Relaxed structures: PdNi4

Films of PdNi4 were cut with (001) or (100) faces. Each has the bulk's composition, and bare surfaces. Indices refer to the conventional cell of the ordered crystal (C2/m). On the cubic axes of the simpler crystal in which Ni and Pd aren't told apart, (001) is of the type {311} and (100) is of the type {211}. The in-plane lattice was held at the bulk's, and all atoms relaxed.

The (001) surface of PdNi4 (C2/m), 10.6 Å film, spin-polarized, relaxed in r2SCAN (VASP):
10
Lattice="2.5748 0 0 -1.2874 4.1872 0 0 0 22.6959" pbc="T T F"
Ni 0 2.646 6.55
Ni 1.287 0.856 7.511
Pd 1.287 3.148 8.664
Ni 0 1.217 9.81
Ni 0 3.556 10.881
Ni 1.287 1.67 11.815
Ni 1.287 4.009 12.886
Pd 0 2.078 14.032
Ni 1.287 0.183 15.185
Ni 1.287 2.58 16.146

The (100) surface of PdNi4 (C2/m), 10.8 Å film, spin-polarized, relaxed in r2SCAN (VASP):
15
Lattice="6.2017 0 0 0 2.5748 0 0 0 22.9524" pbc="T T F"
Ni 6.131 0 6.618
Ni 4.257 1.287 7.187
Pd 2.155 0 7.733
Ni 0.056 1.287 8.665
Ni 4.239 0 9.273
Ni 2.126 1.287 10.018
Ni 0.177 0 10.76
Pd 4.256 1.287 11.476
Ni 2.133 0 12.192
Ni 0.183 1.287 12.934
Ni 4.273 0 13.679
Ni 2.254 1.287 14.287
Pd 0.155 0 15.22
Ni 4.254 1.287 15.766
Ni 2.38 0 16.334
